Magnetic moments of TiFe6Ge6 (P6/mmm)

The starting structure is Materials Project mp-22130.

VASP relaxed the atoms and the lattice in PBE, with PBE PAW potentials (Ti_pv, Fe_pv, Ge_d), a 520 eV cutoff, Gaussian smearing of 0.1 eV and 6×6×3 k-points along the computed cell's own vectors. The spins are collinear and spin–orbit coupling is left out, so no moment has an orbital part. An atom's moment is the part within a sphere round it, so the atoms' moments needn't add up to the cell's. In a test, such moments on V to Ni lay typically 0.2 to 0.4 μB from measured ordered moments. In a test, a search of spin orders like the one below ended with antiparallel spins for three in four known antiferromagnets, and with parallel ones for seven in eight ferromagnets.

Computing times, on virtual CPUs of a shared Intel Xeon server
Method | k-points | Work | Runs | Total CPU time
PBE (VASP) | 6×6×3 | 1 cell of 13 atoms, relaxed | 7 | 9.2 h
A total includes any relaxation, mostly from another method's geometry, and further runs for band edges, spin states, other properties or references, whose cells and meshes can differ.

The PBE formation energy is against the pure elements, each relaxed by the same method, and has no fitted corrections. In a test on known compounds, such values lay typically 0.05 eV per atom from measured enthalpies, and over 0.18 in one case of ten. It doesn't show whether the crystal is stable against other compounds.

Net spin moment of the 13-atom cell: PBE gives 0.00 μB
Formation energy: PBE gives −0.223 eV/atom
Volume: PBE gives 13.54 Å³ per atom

In PBE the state given has antiparallel spins that cancel, and no gap or one of under 0.1 eV. Its spins started with sizes of 3 μB on Fe. The crystal was first relaxed from a start with parallel spins, and two other patterns of signs were then tried at that geometry. The lower lay 37 meV per atom of Fe below the first state, so it was relaxed in its turn and is the one given. The first had parallel spins, with a net moment of 10.41 μB for this cell. An order that wasn't tried may lie lower. The relaxation kept the symmetry of the atoms and their starting spins. Any distortions of under 0.02 Å were then averaged out.

The crystal is hexagonal (P6/mmm). Its 13-atom cell in fractional coordinates:
a, b, c = 5.023, 5.023, 8.055 Å; α, β, γ = 90°, 90°, 120°
Ti 0 0 0
Fe 0 0.5 0.2489
Fe 0.5 0 0.2489
Fe 0.5 0.5 0.2489
Fe 0 0.5 0.7511
Fe 0.5 0 0.7511
Fe 0.5 0.5 0.7511
Ge 0.6667 0.3333 0.5
Ge 0.3333 0.6667 0.5
Ge 0.6667 0.3333 0
Ge 0.3333 0.6667 0
Ge 0 0 0.6655
Ge 0 0 0.3345

Spin moments in μB, in the same order of atoms:
PBE: 0.00 1.98 1.98 1.98 −1.98 −1.98 −1.98 0.00 0.00 0.00 0.00 0.04 −0.04